ScHfTaO6 (P42nm)

The starting structure is a calculated one from the Alexandria database (agm005102031).

Method
Our DFT code relaxed the cell in HSE06, with our DFT code's soft PAW datasets, plane waves to 420 eV, Gaussian smearing of 0.02 eV. A copy was also relaxed with r2SCAN (our DFT code) and the machine-learned potential MACE-MPA-0.

Computing times, on virtual CPUs of a shared AMD EPYC server
Method | k-points | One run
HSE06 (our DFT code) | 5×5×3 | 76 s on 4 CPUs
HSE06 (VASP) | 3×3×2 | not given
r2SCAN (our DFT code) | 5×5×3 | 70 s on 1 CPU
MS0 (VASP) | 5×5×3 | not given
r2SCAN+D3(BJ)-ATM (our DFT code) | 5×5×3 | 45 s on 1 CPU
HSEsol (our DFT code) | 3×3×2 | 90 s on 1 CPU
MACE-MPA-0 | n/a | under 1 s on 1 CPU
One run is the wall time to compute the 18-atom cell from scratch, at fixed geometry with those k-points, plus any analysis of its bands, orbitals and charges, which differs between methods. Semilocal runs correct the energies, forces and stresses of HSE06 (VASP) for a coarse k-mesh, and a single run's time leaves them out.

Structure
data_ScHfTaO6
_symmetry_space_group_name_H-M 'P42nm'
_symmetry_Int_Tables_number 102
_cell_length_a 4.786
_cell_length_b 4.786
_cell_length_c 9.478
_cell_angle_alpha 90
_cell_angle_beta 90
_cell_angle_gamma 90
loop_
_atom_site_label
_atom_site_fract_x
_atom_site_fract_y
_atom_site_fract_z
O1 0.1898 0.1898 0.5075
O2 0.1925 0.1925 0.8246
O3 0.2045 0.2045 0.1695
Sc1 0 0 0.9999
Hf1 0 0 0.3327
Ta1 0 0 0.667

Hf has 6 O at 2.08 to 2.10 Å; Sc has 6 O at 2.10 to 2.12 Å; Ta has 6 O at 1.98 to 2.00 Å.

Properties
Property | HSE06 | r2SCAN | MACE-MPA-0
Band gap (eV) | 5.13 | 3.98 | n/a
Formation energy (eV/atom) | −3.420 | −3.562 | −3.466
Volume per atom (Å³) | 12.06 | 12.08 | 12.38
Bulk modulus (GPa) | n/a | n/a | 201
Harmonic-mean hole mass (m_e) | n/a | 2.08 | n/a

In HSE06 the gap is indirect; the valence edge is mainly O p.

Stability
At 0 K, PBEsol in our DFT code finds no imaginary vibration at the zone centre.